Hf5ZrMnMg5 (Imm2)

Hf5ZrMnMg5 was derived from Zr6MnZn5 (Immm) by replacing 83.3% of the Zr by Hf in an ordered pattern, then replacing Zn by Mg.

How was it computed?
The geometry is from r2SCAN (our DFT code, 500 eV cutoff) under symmetry constraints. Single-point runs followed with the hybrid HSE06 (our DFT code) and GAM (VASP). Values from PBEsol (our DFT code) follow a separate relaxation.

Computing times, on virtual CPUs of a shared Intel Xeon server
Method | k-points | One run
r2SCAN (our DFT code) | 7×7×7 | 2.9 min on 4 CPUs
r2SCAN (VASP) | 7×7×7 | not given
PBEsol (our DFT code) | 7×7×7 | 1.9 min on 4 CPUs
GAM (VASP) | 7×7×7 | not given
r2SCAN (our DFT code, second run) | 7×7×7 | 3.1 min on 2 CPUs
HSE06 (our DFT code) | 7×7×7 | 3.4 min on 16 CPUs
One run is the wall time to compute the 12-atom cell from scratch, at fixed geometry with those k-points, plus any analysis of its bands, orbitals and charges, which differs between methods.

The properties listed below are for a state with no moment on Mn. The formation energy's elemental references include antiferromagnetic fcc Mn. HSE06 tends to make a metal's bands too wide and its moments too large, so a GGA is often nearer to measurement. GAM is a nonseparable gradient functional of the Minnesota family, made for molecules, including those with transition metals. The density of states is a broadened average over interpolated bands, and can be 20% or more from the value at the Fermi level itself.

Where are the atoms?
The crystal is orthorhombic (Imm2). Its primitive cell in extended XYZ format, in Å:
12
Lattice="-4.8591 0 0 0 6.9765 0 2.4296 -3.4883 -7.2168" pbc="T T T"
Mn -2.43 0.042 0
Mg -2.43 3.469 0
Mg -2.43 3.496 -4.55
Mg 0 0.008 -2.667
Mg 0 3.484 -2.427
Mg -2.43 -0.004 -4.79
Hf 0 1.536 0
Hf -2.43 5.414 -2.146
Hf 0 -1.906 -5.057
Hf -2.43 1.583 -2.16
Hf 0 1.925 -5.071
Zr 0 5.371 0

What does the calculation predict?
Formation energy (eV/atom): r2SCAN gives 0.161, PBEsol gives 0.141
Volume per atom (Å³): r2SCAN gives 20.39, PBEsol gives 20.06
Density of states within 0.4 eV of E_F (states/eV per atom): r2SCAN gives 0.60, HSE06 gives 0.46, PBEsol gives 0.71, GAM gives 0.65

It has no band gap in r2SCAN. It has none in HSE06 either. The machine-learned potential SevenNet-0 has no result, as it relaxes the crystal to another structure.

What is known of its stability?
In r2SCAN it is unstable against its elements.